Crystal record: Mg4SnSiO8 (P3m1)

Mg4SnSiO8 was built from Mg4GeSiO8 (P3m1; itself made from Mg2SiO4 by substitution) by replacing Ge by Sn.

Method
We optimised the atoms and lattice with plane-wave PBEsol in VASP, keeping the symmetry. We then ran the hybrid HSE06 (VASP) on the result. For comparison we relaxed it with the machine-learned potential SevenNet-l3i5.

Computing times, on virtual CPUs of a shared server
Method | k-points | One run
PBEsol (VASP) | 5×5×6 | 2.1 min on 1 CPU
r2SCAN (VASP) | 5×5×6 | 3.9 min on 2 CPUs
HSE06 (VASP) | 3×3×3 | 4 min on 4 CPUs
SevenNet-l3i5 | n/a | 1.6 s on 1 CPU
One run is the wall time to compute the 14-atom cell from scratch, at fixed geometry with those k-points, plus any analysis of its bands, orbitals and charges, which differs between methods.

Structure
The crystal is trigonal (P3m1). Its primitive cell in extended XYZ format, in Å:
14
Lattice="6.024 0 0 -3.012 5.2169 0 0 0 5.0248" pbc="T T T"
O 0 3.478 1.676
O 4.309 0.99 1.086
O 3.012 1.739 3.732
O 3.012 3.237 1.086
O 1.715 0.99 1.086
O -1.467 4.325 3.776
O 0 1.784 3.776
O 1.467 4.325 3.776
Mg 3.012 0.041 2.555
Mg 4.483 2.588 2.555
Mg 0 0 4.867
Mg 1.541 2.588 2.555
Si 3.012 1.739 0.36
Sn 0 3.478 4.801

Mg has 6 O at 1.99 to 2.34 Å; Si has 4 O at 1.65 to 1.66 Å; Sn has 4 O at 1.90 to 1.98 Å.

Properties
Property | Method and value
Band gap (eV) | PBEsol gives 2.93, HSE06 gives 4.73
Formation energy (eV/atom) | PBEsol gives −2.515, SevenNet-l3i5 gives −2.404
Volume per atom (Å³) | PBEsol gives 11.28, SevenNet-l3i5 gives 11.66
Mean static permittivity | PBEsol gives 10.8
Bulk modulus (GPa) | PBEsol gives 109, SevenNet-l3i5 gives 101
Harmonic-mean electron mass (m_e) | PBEsol gives 0.412

In PBEsol the gap is direct; the valence edge is mainly O p. Local-orbital PBE in the program CP2K has no result, as it failed a test of convergence.

Stability
At 0 K, PBEsol finds no imaginary vibration at the zone centre.